Crystal record: Gd3Ni3Zn (Cmcm)

The starting structure is that of La3Ni3Zn (Cmcm), with La replaced by Gd.

Method
VASP relaxed the atoms and the lattice in PBE+U, with PBE PAW potentials (Ni_pv, Zn, Gd), a 520 eV cutoff, Gaussian smearing of 0.1 eV, U = 6 eV on Gd f and 7×7×2 k-points along the computed cell's own vectors. The spins are collinear and spin–orbit coupling is left out, so no moment has an orbital part. An atom's moment is the part within a sphere round it, so the atoms' moments needn't add up to the cell's.

Computing times, on virtual CPUs of a shared Intel Xeon server
Method | k-points | Work | Runs | Total CPU time
PBE+U (VASP) | 7×7×2 | 1 cell of 14 atoms, relaxed | 6 | 61 h
A total includes any relaxation, mostly from another method's geometry, and further runs for band edges, spin states, other properties or references, whose cells and meshes can differ.

The PBE+U formation energy is against the pure elements, each relaxed by the same method, and has no fitted corrections. In a test on known compounds, such values lay typically 0.05 eV per atom from measured enthalpies, and over 0.18 in one case of ten. It doesn't show whether the crystal is stable against other compounds.

Results
Net spin moment of the 14-atom cell: PBE+U gives 43.95 μB
Formation energy: PBE+U gives −0.390 eV/atom
Volume: PBE+U gives 19.56 Å³ per atom

In PBE+U the state given has parallel spins, and no gap or one of under 0.1 eV. Its spins started with sizes of 1.5 μB on Ni and 7 μB on Gd. The crystal was first relaxed from a start with the spin of Gd opposed to those of the 3d metals, and one other pattern of signs was then tried at that geometry. That ended with much the same moments as the first. An order that wasn't tried may lie lower. The relaxation kept the symmetry of the atoms and their starting spins. Any distortions of under 0.02 Å were then averaged out.

Structure
The crystal is orthorhombic (Cmcm). Its 14-atom cell in extended XYZ format, in Å:
14
Lattice="2.0627 -5.0015 0 2.0627 5.0015 0 0 0 13.275" pbc="T T T"
Ni 2.063 -2.15 9.956
Ni 2.063 2.15 3.319
Ni 2.063 0.807 5.442
Ni 2.063 -0.807 7.833
Ni 2.063 -0.807 12.08
Ni 2.063 0.807 1.195
Zn 0 0 0
Zn 0 0 6.638
Gd 2.063 2.081 11.891
Gd 2.063 -2.081 1.384
Gd 2.063 -4.898 3.319
Gd 2.063 4.898 9.956
Gd 2.063 -2.081 5.254
Gd 2.063 2.081 8.022

Spin moments in μB, in the same order of atoms:
PBE+U: −0.11 −0.11 −0.11 −0.11 −0.11 −0.11 0.01 0.01 6.98 6.98 6.98 6.98 6.98 6.98